Relaxed structures: InAlO3

In InAlO3, every In atom was replaced by Sc or Y. Each began in the structure of InAlO3, and the atoms and the lattice relaxed within its symmetry.

ScAlO3 (R3c), held on the lattice of InAlO3, relaxed in PBEsol (VASP):
{"group": "R3c", "cell": {"a": 5.15, "c": 13.337}, "sites": [["Al", "6a", 0, 0, 0.1485], ["O", "18b", 0.0157, 0.3933, 0.4124], ["Sc", "6a", 0, 0, 0.3641]]}
